Relaxed structures: HfNi6Sb

In HfNi6Sb, every Ni atom was replaced by Co or Cu. Each began in the structure of HfNi6Sb, and the atoms and the lattice relaxed within its symmetry.

HfNi6Sb (P4/mmm), relaxed in PBEsol (VASP):
{"group": "P4/mmm", "cell": {"a": 3.686, "c": 7.319}, "sites": [["Hf", "1a", 0, 0, 0], ["Ni", "1c", 0.5, 0.5, 0], ["Ni", "1d", 0.5, 0.5, 0.5], ["Ni", "4i", 0, 0.5, 0.2495], ["Sb", "1b", 0, 0, 0.5]]}

HfNi6Sb (P4/mmm), relaxed in N12 (VASP):
{"group": "P4/mmm", "cell": {"a": 3.686, "c": 7.302}, "sites": [["Hf", "1a", 0, 0, 0], ["Ni", "1c", 0.5, 0.5, 0], ["Ni", "1d", 0.5, 0.5, 0.5], ["Ni", "4i", 0, 0.5, 0.2505], ["Sb", "1b", 0, 0, 0.5]]}

HfCu6Sb (P4/mmm), relaxed in PBEsol (VASP):
{"group": "P4/mmm", "cell": {"a": 4.042, "c": 6.86}, "sites": [["Cu", "1c", 0.5, 0.5, 0], ["Cu", "1d", 0.5, 0.5, 0.5], ["Cu", "4i", 0, 0.5, 0.2496], ["Hf", "1a", 0, 0, 0], ["Sb", "1b", 0, 0, 0.5]]}

HfCu6Sb (P4/mmm), relaxed in N12 (VASP):
{"group": "P4/mmm", "cell": {"a": 4.115, "c": 6.677}, "sites": [["Cu", "1c", 0.5, 0.5, 0], ["Cu", "1d", 0.5, 0.5, 0.5], ["Cu", "4i", 0, 0.5, 0.2525], ["Hf", "1a", 0, 0, 0], ["Sb", "1b", 0, 0, 0.5]]}

HfCu6Sb (P4/mmm), held on the lattice of HfNi6Sb, relaxed in r2SCAN (VASP):
{"group": "P4/mmm", "cell": {"a": 3.7, "c": 7.342}, "sites": [["Cu", "1c", 0.5, 0.5, 0], ["Cu", "1d", 0.5, 0.5, 0.5], ["Cu", "4i", 0, 0.5, 0.25], ["Hf", "1a", 0, 0, 0], ["Sb", "1b", 0, 0, 0.5]]}

HfCu6Sb (P4/mmm), held on the lattice of HfNi6Sb, relaxed in PBEsol (VASP):
{"group": "P4/mmm", "cell": {"a": 3.686, "c": 7.319}, "sites": [["Cu", "1c", 0.5, 0.5, 0], ["Cu", "1d", 0.5, 0.5, 0.5], ["Cu", "4i", 0, 0.5, 0.2497], ["Hf", "1a", 0, 0, 0], ["Sb", "1b", 0, 0, 0.5]]}

HfCu6Sb (P4/mmm), held on the lattice of HfNi6Sb, relaxed in N12 (VASP):
{"group": "P4/mmm", "cell": {"a": 3.686, "c": 7.302}, "sites": [["Cu", "1c", 0.5, 0.5, 0], ["Cu", "1d", 0.5, 0.5, 0.5], ["Cu", "4i", 0, 0.5, 0.2513], ["Hf", "1a", 0, 0, 0], ["Sb", "1b", 0, 0, 0.5]]}
